Trigonal Bi2S2Te from first principles

The starting structure is a calculated one, made by putting other elements into a structure from the Materials Project or the Crystallography Open Database and relaxing it with the learned potential PET-OMat.

Method
rev-vdW-DF2: plane-wave DFT (VASP), gave the structure
HSE06+D3(BJ): hybrid DFT (VASP), at the rev-vdW-DF2 geometry
r2SCAN+D3(BJ): meta-GGA DFT (VASP), relaxed for itself
DD-r2SCANH: dielectric-dependent hybrid DFT (VASP), at the rev-vdW-DF2 geometry

Computing times, on virtual CPUs of a shared AMD EPYC server
Method | k-points | One run
rev-vdW-DF2 (VASP) | 8×8×8 | 3.3 min on 1 CPU
r2SCAN+D3(BJ) (VASP) | 8×8×8 | 4 min on 2 CPUs
HSE06+D3(BJ) (VASP) | 4×4×4 | 5.1 min on 16 CPUs
DD-r2SCANH (VASP) | 4×4×4 | 2.4 min on 16 CPUs
RPA@r2SCAN (VASP) | n/a | 3.1 h on 16 CPUs
One run is the wall time to compute the 5-atom cell from scratch, at fixed geometry with those k-points, plus any analysis of its bands, orbitals and charges, which differs between methods. One run of DD-r2SCANH (VASP) leaves out the run for its permittivity. The RPA's time for a cell covers about twenty starts of its program, on the primitive cell and several k-meshes, which count as one run.

Spin-orbit coupling is left out of the properties listed below, though the crystal holds Bi and Te. The formation energy's elemental references include the S8 molecule. DD-r2SCANH is a dielectric-dependent global hybrid on r2SCAN, whose share of exact exchange is 1/ε∞. By the cell's electronic permittivity in PBEsol, 1/ε∞ is 5.0%.

Structure
Trigonal, R3m (No. 160, hexagonal axes), with a = 4.154 Å, c = 28.716 Å
S 3a (0, 0, 0.3936), 3a (0, 0, 0.1707)
Te 3a (0, 0, 0.5984)
Bi 3a (0, 0, 0.9959), 3a (0, 0, 0.7882)

Properties
Property | Method and value
Band gap (eV) | rev-vdW-DF2 gives 0.57, HSE06+D3(BJ) gives 0.95, r2SCAN+D3(BJ) gives 0.93, DD-r2SCANH gives 0.92
Formation energy (eV/atom) | rev-vdW-DF2 gives −0.397, r2SCAN+D3(BJ) gives −0.409
Volume per atom (Å³) | rev-vdW-DF2 gives 28.60, r2SCAN+D3(BJ) gives 28.69
Bulk modulus (GPa) | rev-vdW-DF2 gives 35
Harmonic-mean electron mass (m_e) | r2SCAN+D3(BJ) gives 0.242
Harmonic-mean hole mass (m_e) | r2SCAN+D3(BJ) gives 0.68

In rev-vdW-DF2 the gap is direct; the valence edge is mainly S p, Bi p and Te p. LDA in the program GPAW disagrees on the harmonic-mean hole mass, giving 1.09 m_e.

Stability
At 0 K, rev-vdW-DF2 finds no imaginary vibration at the zone centre. The RPA's numerical error is about 5 meV per atom in a crystal with a clear gap and 15 in one without, or at times three times that, so it doesn't resolve smaller differences. In RPA@r2SCAN (VASP), at the rev-vdW-DF2 geometry and so with some strain energy, this crystal's formation energy from the elements is −0.402 eV/atom.